Relaxed structures: AlBN2

Biaxial strain was applied to AlBN2 in the (001) plane. Positive strain is tensile. The atoms and the rest of the lattice relaxed, so that the only stress is the imposed one.

AlBN2 (P-4m2), relaxed in r2SCAN (VASP):
{"group": "P-4m2", "cell": {"a": 2.797, "c": 8.2}, "sites": [["Al", "2g", 0, 0.5, 0.1437], ["B", "2g", 0, 0.5, 0.6063], ["N", "1b", 0.5, 0.5, 0], ["N", "1c", 0.5, 0.5, 0.5], ["N", "2e", 0, 0, 0.2887]]}

AlBN2 (P-4m2), relaxed in LDA (Quantum ESPRESSO):
{"group": "P-4m2", "cell": {"a": 2.774, "c": 8.174}, "sites": [["Al", "2g", 0, 0.5, 0.1445], ["B", "2g", 0, 0.5, 0.6056], ["N", "1b", 0.5, 0.5, 0], ["N", "1c", 0.5, 0.5, 0.5], ["N", "2e", 0, 0, 0.2908]]}

AlBN2 (P-4m2), relaxed in rSCAN (VASP):
{"group": "P-4m2", "cell": {"a": 2.792, "c": 8.188}, "sites": [["Al", "2g", 0, 0.5, 0.1438], ["B", "2g", 0, 0.5, 0.6062], ["N", "1b", 0.5, 0.5, 0], ["N", "1c", 0.5, 0.5, 0.5], ["N", "2e", 0, 0, 0.2889]]}

AlBN2 (P-4m2), -1% biaxial strain in the (001) plane, relaxed in r2SCAN (VASP):
{"group": "P-4m2", "cell": {"a": 2.769, "c": 8.25}, "sites": [["Al", "2g", 0, 0.5, 0.1437], ["B", "2g", 0, 0.5, 0.6062], ["N", "1b", 0.5, 0.5, 0], ["N", "1c", 0.5, 0.5, 0.5], ["N", "2e", 0, 0, 0.2889]]}

AlBN2 (P-4m2), -1% biaxial strain in the (001) plane, relaxed in PBEsol (VASP):
{"group": "P-4m2", "cell": {"a": 2.765, "c": 8.275}, "sites": [["Al", "2g", 0, 0.5, 0.1445], ["B", "2g", 0, 0.5, 0.6055], ["N", "1b", 0.5, 0.5, 0], ["N", "1c", 0.5, 0.5, 0.5], ["N", "2e", 0, 0, 0.2908]]}

AlBN2 (P-4m2), -1% biaxial strain in the (001) plane, relaxed in LDA (Quantum ESPRESSO):
{"group": "P-4m2", "cell": {"a": 2.747, "c": 8.226}, "sites": [["Al", "2g", 0, 0.5, 0.1445], ["B", "2g", 0, 0.5, 0.6055], ["N", "1b", 0.5, 0.5, 0], ["N", "1c", 0.5, 0.5, 0.5], ["N", "2e", 0, 0, 0.2909]]}

AlBN2 (P-4m2), -1% biaxial strain in the (001) plane, relaxed in rSCAN (VASP):
{"group": "P-4m2", "cell": {"a": 2.764, "c": 8.238}, "sites": [["Al", "2g", 0, 0.5, 0.1438], ["B", "2g", 0, 0.5, 0.6061], ["N", "1b", 0.5, 0.5, 0], ["N", "1c", 0.5, 0.5, 0.5], ["N", "2e", 0, 0, 0.2891]]}

AlBN2 (P-4m2), +1% biaxial strain in the (001) plane, relaxed in r2SCAN (VASP):
{"group": "P-4m2", "cell": {"a": 2.825, "c": 8.148}, "sites": [["Al", "2g", 0, 0.5, 0.1437], ["B", "2g", 0, 0.5, 0.6064], ["N", "1b", 0.5, 0.5, 0], ["N", "1c", 0.5, 0.5, 0.5], ["N", "2e", 0, 0, 0.2884]]}

AlBN2 (P-4m2), +1% biaxial strain in the (001) plane, relaxed in PBEsol (VASP):
{"group": "P-4m2", "cell": {"a": 2.821, "c": 8.169}, "sites": [["Al", "2g", 0, 0.5, 0.1445], ["B", "2g", 0, 0.5, 0.6057], ["N", "1b", 0.5, 0.5, 0], ["N", "1c", 0.5, 0.5, 0.5], ["N", "2e", 0, 0, 0.2905]]}

AlBN2 (P-4m2), +1% biaxial strain in the (001) plane, relaxed in LDA (Quantum ESPRESSO):
{"group": "P-4m2", "cell": {"a": 2.802, "c": 8.12}, "sites": [["Al", "2g", 0, 0.5, 0.1445], ["B", "2g", 0, 0.5, 0.6056], ["N", "1b", 0.5, 0.5, 0], ["N", "1c", 0.5, 0.5, 0.5], ["N", "2e", 0, 0, 0.2906]]}

AlBN2 (P-4m2), +1% biaxial strain in the (001) plane, relaxed in rSCAN (VASP):
{"group": "P-4m2", "cell": {"a": 2.82, "c": 8.137}, "sites": [["Al", "2g", 0, 0.5, 0.1437], ["B", "2g", 0, 0.5, 0.6063], ["N", "1b", 0.5, 0.5, 0], ["N", "1c", 0.5, 0.5, 0.5], ["N", "2e", 0, 0, 0.2886]]}

AlBN2 (P-4m2), +2% biaxial strain in the (001) plane, relaxed in r2SCAN (VASP):
{"group": "P-4m2", "cell": {"a": 2.853, "c": 8.095}, "sites": [["Al", "2g", 0, 0.5, 0.1436], ["B", "2g", 0, 0.5, 0.6065], ["N", "1b", 0.5, 0.5, 0], ["N", "1c", 0.5, 0.5, 0.5], ["N", "2e", 0, 0, 0.2882]]}

AlBN2 (P-4m2), +2% biaxial strain in the (001) plane, relaxed in PBEsol (VASP):
{"group": "P-4m2", "cell": {"a": 2.849, "c": 8.114}, "sites": [["Al", "2g", 0, 0.5, 0.1445], ["B", "2g", 0, 0.5, 0.6057], ["N", "1b", 0.5, 0.5, 0], ["N", "1c", 0.5, 0.5, 0.5], ["N", "2e", 0, 0, 0.2903]]}

AlBN2 (P-4m2), +2% biaxial strain in the (001) plane, relaxed in LDA (Quantum ESPRESSO):
{"group": "P-4m2", "cell": {"a": 2.83, "c": 8.064}, "sites": [["Al", "2g", 0, 0.5, 0.1445], ["B", "2g", 0, 0.5, 0.6057], ["N", "1b", 0.5, 0.5, 0], ["N", "1c", 0.5, 0.5, 0.5], ["N", "2e", 0, 0, 0.2904]]}

AlBN2 (P-4m2), +2% biaxial strain in the (001) plane, relaxed in rSCAN (VASP):
{"group": "P-4m2", "cell": {"a": 2.847, "c": 8.084}, "sites": [["Al", "2g", 0, 0.5, 0.1437], ["B", "2g", 0, 0.5, 0.6064], ["N", "1b", 0.5, 0.5, 0], ["N", "1c", 0.5, 0.5, 0.5], ["N", "2e", 0, 0, 0.2884]]}

AlBN2 (P-4m2), +2% biaxial strain in the (001) plane, other dimensions held, relaxed in r2SCAN (VASP):
{"group": "P-4m2", "cell": {"a": 2.853, "c": 8.2}, "sites": [["Al", "2g", 0, 0.5, 0.1435], ["B", "2g", 0, 0.5, 0.6065], ["N", "1b", 0.5, 0.5, 0], ["N", "1c", 0.5, 0.5, 0.5], ["N", "2e", 0, 0, 0.288]]}

AlBN2 (P-4m2), +2% biaxial strain in the (001) plane, other dimensions held, relaxed in PBEsol (VASP):
{"group": "P-4m2", "cell": {"a": 2.849, "c": 8.223}, "sites": [["Al", "2g", 0, 0.5, 0.1443], ["B", "2g", 0, 0.5, 0.6058], ["N", "1b", 0.5, 0.5, 0], ["N", "1c", 0.5, 0.5, 0.5], ["N", "2e", 0, 0, 0.2901]]}

AlBN2 (P-4m2), +2% biaxial strain in the (001) plane, other dimensions held, relaxed in LDA (Quantum ESPRESSO):
{"group": "P-4m2", "cell": {"a": 2.83, "c": 8.173}, "sites": [["Al", "2g", 0, 0.5, 0.1444], ["B", "2g", 0, 0.5, 0.6058], ["N", "1b", 0.5, 0.5, 0], ["N", "1c", 0.5, 0.5, 0.5], ["N", "2e", 0, 0, 0.2902]]}

AlBN2 (P-4m2), +2% biaxial strain in the (001) plane, other dimensions held, relaxed in rSCAN (VASP):
{"group": "P-4m2", "cell": {"a": 2.847, "c": 8.188}, "sites": [["Al", "2g", 0, 0.5, 0.1436], ["B", "2g", 0, 0.5, 0.6065], ["N", "1b", 0.5, 0.5, 0], ["N", "1c", 0.5, 0.5, 0.5], ["N", "2e", 0, 0, 0.2882]]}
